Relaxed structures: CsIO3

In CsIO3, one I atom in 6 was replaced by Ti or Ge. All runs used one cell of 30 atoms, in which the atoms and the lattice relaxed.

CsIO3 (started in Pmn21), relaxed in HISS:
{"group": "Pc", "cell": {"a": 6.591, "b": 4.658, "c": 9.348, "beta": 134.83}, "sites": [["Cs", "2a", 0.0037, 0.4941, 0.5], ["I", "2a", 0.5175, 0.0193, 0], ["O", "2a", 0.4823, 0.0177, 0.2933], ["O", "2a", 0.4845, 0.3996, 0], ["O", "2a", 0.8956, 0.0177, 0.7066]]}

Ti substituting for I in CsIO3 (Pmn21), 1 in 6, spin-polarized, relaxed in HSE06:
30
Lattice="6.8128 -4.5646 -0.2363 -0.2946 4.4806 6.7344 -7.0248 -4.5314 7.0544" pbc="T T T"
O 5.639 -2.482 1.916
O 1.269 -2.06 2.235
O -1.463 -1.908 2.253
Cs 3.296 -4.397 3.307
I -0.08 -1.845 3.391
O 0.009 -0.052 3.727
O 1.518 2.136 5.097
O 1.694 -6.815 5.477
O 1.583 -2.29 5.513
O 4.36 -2.23 5.469
O -2.36 -2.113 5.572
I 2.912 2.064 6.253
I 2.997 -2.369 6.626
O 2.857 0.341 6.741
O -3.57 -4.229 6.843
I -3.671 -2.427 6.773
Cs -0.257 -4.709 6.914
O 3.052 -4.144 6.938
Cs -0.455 0.042 6.916
O -1.637 -2.418 8.846
O -5.39 -2.664 8.984
O 1.117 -2.304 8.95
I -0.307 -2.203 10.04
Cs -3.329 -4.81 10.085
Ti -6.663 -2.558 10.124
O -0.216 -5.342 10.189
Cs -3.749 -0.063 10.202
O -0.411 -0.426 10.303
O -2.712 -2.443 12.194
Cs -0.56 -4.585 13.381

Ti substituting for I in CsIO3 (Pmn21), 1 in 6, spin-polarized, relaxed in PBEsol (doubtful: it relaxed to a cell whose proportions differ from the given one's by over 8%):
30
Lattice="6.6166 -4.4494 -0.2027 -0.2511 4.3803 6.5387 -6.7988 -4.421 6.8079" pbc="T T T"
O 5.396 -2.355 1.879
O 1.265 -2.074 2.081
Cs 3.214 -4.314 3.249
I -0.084 -1.879 3.285
O -0.02 -0.039 3.564
O 1.509 2.101 4.95
O 1.653 -6.643 5.254
O 1.562 -2.201 5.275
O 4.368 -2.193 5.29
O -2.17 -2.124 5.376
I 2.912 2.057 6.156
I 2.971 -2.313 6.445
I -3.531 -2.352 6.593
O 2.899 0.283 6.582
Cs -0.228 -4.549 6.701
O -3.483 -4.192 6.701
O 2.988 -4.128 6.71
Cs -0.359 0.034 6.703
O -5.201 -2.511 8.641
O -1.655 -2.339 8.581
O 1.134 -2.253 8.61
O -1.749 2.411 8.677
Ti -6.462 -2.423 9.824
I -0.274 -2.152 9.767
O -0.208 -5.095 9.901
Cs -3.285 -4.655 9.867
Cs -3.598 -0.027 9.92
O -0.349 -0.339 10.014
O -2.468 -2.303 11.834
Cs -0.473 -4.464 13.018

Ti substituting for I in CsIO3 (Pmn21), 1 in 6, spin-polarized, relaxed in r2SCAN:
30
Lattice="6.7071 -4.538 -0.1728 -0.2302 4.4565 6.6111 -6.8651 -4.5181 6.8724" pbc="T T T"
O 5.496 -2.446 1.954
O 1.264 -2.094 2.131
Cs 3.249 -4.4 3.296
I -0.076 -1.881 3.322
O 0.006 -0.064 3.618
O 1.541 2.111 5.02
O 1.739 -6.768 5.354
O 1.658 -2.253 5.366
O -2.193 -2.157 5.442
O 4.447 -2.24 5.384
I 2.935 2.075 6.211
I 3.053 -2.37 6.524
I -3.543 -2.412 6.641
O 2.942 0.321 6.639
O -3.485 -4.23 6.733
Cs -0.199 -4.665 6.795
O 3.074 -4.165 6.796
Cs -0.346 0.018 6.799
O -1.608 -2.408 8.702
O -5.255 -2.61 8.762
O 1.159 -2.325 8.752
O -1.708 2.49 8.799
Ti -6.518 -2.513 9.932
I -0.248 -2.208 9.885
O -0.166 -5.269 10.037
Cs -3.281 -4.774 9.959
Cs -3.621 -0.055 10.011
O -0.32 -0.41 10.125
O -2.516 -2.361 11.968
Cs -0.438 -4.553 13.171

Ti substituting for I in CsIO3 (Pmn21), 1 in 6, spin-polarized, relaxed in HISS:
30
Lattice="6.7027 -4.5109 -0.2199 -0.2588 4.4545 6.6444 -6.8901 -4.4642 6.9016" pbc="T T T"
O 5.508 -2.491 1.83
O 1.25 -2.073 2.213
O -1.449 -1.926 2.216
Cs 3.257 -4.343 3.237
I -0.089 -1.864 3.357
O 0.011 -0.075 3.657
O 1.578 2.178 5.053
O 1.72 -6.674 5.348
O 1.607 -2.215 5.414
O 4.352 -2.202 5.388
O -2.252 -2.055 5.482
I 2.951 2.071 6.205
I 2.996 -2.317 6.532
O 2.896 0.336 6.589
O -3.487 -4.14 6.706
I -3.576 -2.353 6.654
Cs -0.234 -4.608 6.761
O 3.018 -4.083 6.815
Cs -0.376 0.079 6.809
O -1.602 -2.369 8.732
O -5.342 -2.632 8.76
O 1.113 -2.247 8.815
Cs -3.297 -4.718 9.924
Ti -6.64 -2.572 9.865
I -0.284 -2.125 9.911
Cs -3.682 -0.044 10.037
O -0.148 -5.203 10.146
O -0.384 -0.356 10.125
O -2.557 -2.328 11.993
Cs -0.495 -4.501 13.177

Ge substituting for I in CsIO3 (Pmn21), 1 in 6, spin-polarized, relaxed in HSE06:
30
Lattice="6.6088 -4.8075 -0.0468 -0.1045 4.7241 6.7121 -6.7312 -4.9117 6.9456" pbc="T T T"
I 3.603 -2.549 0.145
O 4.66 -2.292 1.94
O 1.346 -2.565 2.103
I -0.014 -2.447 3.279
Cs 2.999 0.146 3.377
Cs 3.36 -4.923 3.485
O -0.084 -0.678 3.547
O 1.901 -7.357 5.459
O 1.928 -2.361 5.506
O 4.688 -2.539 5.585
O -1.966 -2.455 5.689
O -1.716 -7.215 6.033
Cs 0.012 -4.676 6.537
I -3.41 -2.658 6.746
I 3.273 -2.643 6.676
Cs -0.04 -0.068 6.72
O 3.148 -4.427 6.89
O -3.368 -4.435 7.034
O 3.443 0.405 7.071
O 1.102 -2.71 8.816
O -5.725 -2.641 8.772
O -1.544 2.044 8.916
O -1.682 -2.531 9.019
Ge -0.448 -6.671 9.356
I -0.198 -2.471 10.036
Cs -3.591 -0.202 10.174
O -0.448 -5.263 10.258
O -0.08 -0.687 10.274
O -4.591 -2.532 12.583
Cs -6.681 -0.35 13.491

Ge substituting for I in CsIO3 (Pmn21), 1 in 6, spin-polarized, relaxed in PBEsol (doubtful: it relaxed to a cell whose proportions differ from the given one's by over 8%):
30
Lattice="6.484 -4.5684 0.0549 0.0105 4.5046 6.5429 -6.4709 -4.628 6.618" pbc="T T T"
O 5.042 -2.42 1.911
O 1.419 -2.436 2.071
I -0.002 -2.281 3.214
Cs 3.368 -4.561 3.408
Cs 3.173 -0.013 3.384
O 0 -0.49 3.482
O 1.796 -6.863 5.439
O 4.608 -2.352 5.438
O -1.897 -2.262 5.383
O 1.827 -2.278 5.407
O 1.976 2.235 5.408
Cs -0.029 -4.459 6.437
Cs 0.018 0.005 6.548
Cs 0.041 4.4 6.49
I 3.215 -2.47 6.59
I -3.3 -2.427 6.562
I 3.367 2.092 6.574
O -3.243 -4.24 6.823
O 3.353 0.278 6.833
O 3.163 -4.287 6.855
O -4.986 -2.447 8.472
O -1.414 -2.452 8.629
O 1.415 -2.443 8.614
O -1.399 2.067 8.597
Ge 0.026 -6.365 9.126
I 0.007 -2.318 9.774
O 0.012 -4.885 9.971
O 0.003 -0.496 10.024
Cs -3.278 -0.161 9.972
O -1.72 -2.362 12.006

Ge substituting for I in CsIO3 (Pmn21), 1 in 6, spin-polarized, relaxed in r2SCAN:
30
Lattice="6.545 -4.7407 0.0247 -0.0178 4.6779 6.5724 -6.5589 -4.7967 6.6697" pbc="T T T"
I 3.449 -2.469 0.112
O 4.879 -2.503 1.876
O 1.474 -2.521 2.069
I 0.053 -2.383 3.2
Cs 3.366 -4.851 3.404
O -0.006 -0.6 3.44
Cs 3.096 0.108 3.417
O 1.861 -7.185 5.431
O -1.919 -2.389 5.435
O 4.701 -2.442 5.381
O 1.927 -2.326 5.379
O 2.034 2.448 5.537
Cs 0.044 -4.59 6.446
I 3.315 -2.569 6.528
Cs 0.032 4.592 6.531
I -3.314 -2.571 6.584
Cs 0.027 -0.029 6.566
O -3.265 -4.368 6.845
O 3.233 -4.369 6.751
O 3.373 0.414 6.839
O 1.34 -2.615 8.65
O -1.348 2.084 8.619
O -5.341 -2.575 8.662
O -1.455 -2.471 8.676
Ge -0.224 -6.59 9.208
I -0.038 -2.389 9.805
O -0.297 -5.112 10.001
O 0.043 -0.585 10.019
Cs -3.385 -0.175 9.967
O -1.761 -2.345 12.202

Ge substituting for I in CsIO3 (Pmn21), 1 in 6, spin-polarized, relaxed in HISS:
30
Lattice="6.5162 -4.7558 -0.0229 -0.0732 4.6824 6.5605 -6.6087 -4.853 6.7485" pbc="T T T"
I 3.517 -2.496 0.159
O 4.631 -2.29 1.877
O 1.387 -2.568 2.079
I 0.017 -2.441 3.219
Cs 2.987 0.139 3.34
Cs 3.328 -4.89 3.414
O -0.055 -0.683 3.448
O 1.866 -7.245 5.355
O 4.635 -2.484 5.441
O 1.907 -2.324 5.386
O -1.94 -2.407 5.525
O -1.711 -7.09 5.837
Cs 0.017 -4.598 6.404
I 3.248 -2.596 6.541
I -3.354 -2.605 6.599
Cs -0.025 -0.057 6.565
O 3.134 -4.368 6.734
O -3.309 -4.371 6.855
O 3.401 0.429 6.891
O 1.174 -2.68 8.635
O -5.573 -2.634 8.555
O -1.44 2.01 8.677
O -1.579 -2.523 8.766
Ge -0.386 -6.609 9.127
I -0.138 -2.448 9.819
Cs -3.478 -0.203 9.948
O -0.386 -5.188 9.98
O -0.043 -0.672 10.021
O -4.521 -2.468 12.253
Cs -6.559 -0.313 13.173
